Monoclinic CdMnPI from first principles

The starting structure is that of CdTe (F-43m), with half of the Cd replaced by Mn and Te replaced by equal parts of P and I in one ordered arrangement.

Method
We optimised the atoms and lattice with plane-wave PBEsol in GPAW, keeping the symmetry. We then ran rSCAN (VASP) on the result.

Computing times, on virtual CPUs of a shared server
Method | k-points | One run
PBEsol (GPAW) | 10×6×5 | 3.5 min on 8 CPUs
rSCAN (VASP) | 10×6×5 | not given
One run is the wall time to compute the 8-atom cell from scratch, at fixed geometry with those k-points, plus any analysis of its bands, orbitals and charges, which differs between methods.

The density of states is a broadened average over interpolated bands, and can be 20% or more from the value at the Fermi level itself. The formation energy's elemental references include the I2 molecule, antiferromagnetic fcc Mn and orthorhombic P. Bulk CdMnPI was computed with one antiparallel order, which can lower its symmetry. At its relaxed geometry under PBEsol, the parallel order ends about 120 meV per magnetic atom higher, and no other order was tried.

Properties
Formation energy (eV/atom): PBEsol gives −0.077
Volume per atom (Å³): PBEsol gives 23.70
Density of states within 0.4 eV of E_F (states/eV per atom): PBEsol gives 0.41, rSCAN gives 0.21

It has no band gap in PBEsol, and the states at the Fermi level are mainly Mn d. Local-orbital PBEsol in the program SIESTA has no result, as its relaxation didn't settle in 14 steps. The machine-learned potential PET-OMat-S has no result, as it relaxes the parent to another structure.

Structure
The crystal is monoclinic (Cm). Its 8-atom cell in POSCAR format:
CdMnPI
1.0
0 -3.9447 0
-6.6258 0 -0.0866
-3.1691 0 -7.2969
P Mn Cd I
2 2 2 2
Direct
0.5 0.0297 0.1312
0 0.5298 0.1312
0 0.9118 0.0437
0.5 0.4118 0.0437
0.5 0.1638 0.3994
0 0.6639 0.3994
0 0.1446 0.6757
0.5 0.6446 0.6757